Relaxed structures: InGa4AlN6

One point defect at a time was put into InGa4AlN6: In-on-Ga antisite (site 4 of 4); N interstitial; O interstitial. The perfect cell has 36 atoms. Its lattice was held, and the atoms relaxed.

InGa4AlN6 (Cm), relaxed in PBEsol (VASP):
{"group": "Cm", "cell": {"a": 11.898, "b": 3.221, "c": 7.688, "beta": 105.27}, "sites": [["Al", "2a", 0.2257, 0, 0.4375], ["Ga", "2a", 0.0558, 0.5, 0.1166], ["Ga", "2a", 0.2802, 0, 0.0612], ["Ga", "2a", 0.386, 0.5, 0.78], ["Ga", "2a", 0.4432, 0.5, 0.3851], ["In", "2a", 0.1105, 0.5, 0.7191], ["N", "2a", 0.0988, 0, 0.5404], ["N", "2a", 0.1542, 0, 0.1834], ["N", "2a", 0.2712, 0.5, 0.9181], ["N", "2a", 0.317, 0.5, 0.5125], ["N", "2a", 0.4296, 0, 0.2388], ["N", "2a", 0.4778, 0, 0.8572]]}

A neutral In-on-Ga antisite (site 4 of 4) in InGa4AlN6 (Cm), 36-atom cell, relaxed in PBEsol (VASP):
36
Lattice="-5.9491 -4.8314 0.0047 5.9491 -4.8314 -0.0047 -2.0194 0 7.4178" pbc="T T T"
Ga 3.243 -6.465 0.448
Ga 3.243 -3.198 0.448
Ga -2.783 -4.831 0.452
Ga 0.432 -8.074 0.871
In 0.43 -4.831 0.873
Ga 0.432 -1.589 0.871
N 1.549 -6.563 1.392
N -4.506 -4.831 1.365
N 1.549 -3.1 1.392
N -1.307 -8.05 1.778
N -1.465 -4.831 1.845
N -1.307 -1.613 1.778
Ga -1.486 -6.458 2.882
Ga 4.498 -4.831 2.854
Ga -1.486 -3.205 2.882
Al -4.143 -4.831 3.245
Al 1.811 -6.461 3.257
Al 1.811 -3.202 3.257
N -3.228 -6.448 3.817
N 2.732 -4.831 3.799
N -3.228 -3.215 3.817
N 0.084 -6.45 3.99
N -5.864 -4.831 4.015
N 0.084 -3.213 3.99
In -0.138 -8.05 5.332
In -0.108 -4.831 5.3
In -0.138 -1.612 5.332
Ga -2.939 -6.447 5.762
Ga 3.02 -4.831 5.786
Ga -2.939 -3.215 5.762
N -2.005 -4.831 6.214
N -1.997 -8.05 6.362
N -1.997 -1.613 6.362
N -4.566 -6.431 6.802
N 1.367 -4.831 6.817
N -4.566 -3.232 6.802

A neutral N interstitial in InGa4AlN6 (Cm), 36-atom cell, spin-polarized, relaxed in PBEsol (VASP):
37
Lattice="-5.9491 -4.8314 0.0047 5.9491 -4.8314 -0.0047 -2.0194 0 7.4178" pbc="T T T"
Ga 3.176 -6.407 0.43
Ga -2.774 -4.779 0.435
Ga 3.19 -3.177 0.415
Ga 0.387 -8.009 0.799
Ga 0.417 -4.805 0.859
Ga 0.417 -1.55 0.859
N 1.417 -6.394 1.293
N -4.532 -4.792 1.298
N 1.446 -3.177 1.347
N -1.341 -4.771 1.728
N -1.341 -1.584 1.728
N -1.36 -8.009 1.751
Ga -1.549 -6.365 2.81
Ga 4.4 -4.821 2.805
Ga -1.225 -3.177 2.799
Al 1.59 -6.295 3.157
Al -4.36 -4.892 3.161
Al 1.849 -3.177 3.227
N -3.863 -3.177 3.708
N -3.267 -6.359 3.768
N 2.682 -4.827 3.763
N -0.075 -6.315 3.973
N -6.024 -4.871 3.978
N 0.211 -3.177 4.036
N -2.569 -3.177 4.144
In -0.061 -8.009 5.216
In -0.176 -4.764 5.341
In -0.176 -1.591 5.341
Ga -2.942 -6.403 5.759
Ga 3.007 -4.783 5.754
Ga -2.842 -3.177 6.035
N -1.975 -8.009 6.28
N -1.988 -4.842 6.412
N -1.988 -1.513 6.412
N -4.586 -6.39 6.793
N 1.363 -4.797 6.788
N -4.594 -3.177 6.797

A neutral O interstitial in InGa4AlN6 (Cm), 36-atom cell, relaxed in PBEsol (VASP):
37
Lattice="-5.9491 -4.8314 0.0047 5.9491 -4.8314 -0.0047 -2.0194 0 7.4178" pbc="T T T"
Ga 3.26 -6.442 0.379
Ga -2.694 -4.829 0.413
Ga 3.255 -3.216 0.397
Ga 0.465 -4.834 0.849
Ga 0.478 -1.6 0.811
Ga 0.46 -8.034 0.862
N 1.524 -6.432 1.323
N -4.449 -4.818 1.333
N 1.504 -3.216 1.319
N -1.286 -8.023 1.727
N -1.274 -4.853 1.716
N -1.282 -1.603 1.74
Ga -1.564 -6.433 2.771
Ga 4.608 -4.782 2.8
Ga -1.318 -3.266 2.797
Al 2.201 -6.443 3.089
Al -4.088 -4.792 3.217
Al 1.87 -3.226 3.2
N 2.888 -4.776 3.733
N -3.009 -3.273 3.735
N -3.256 -6.425 3.77
N -5.794 -4.788 3.984
N 0.178 -3.251 3.972
O 0.935 -6.673 4.234
N -0.509 -6.412 4.295
In -0.1 -1.609 5.256
In -0.22 -8.177 5.434
In -0.211 -4.705 5.411
Ga 3.009 -4.845 5.728
Ga -2.944 -3.198 5.731
Ga -2.896 -6.433 5.751
N -1.966 -1.604 6.303
N -2.072 -8.074 6.406
N -2.059 -4.794 6.396
N -4.569 -6.436 6.764
N 1.381 -4.832 6.762
N -4.565 -3.224 6.784
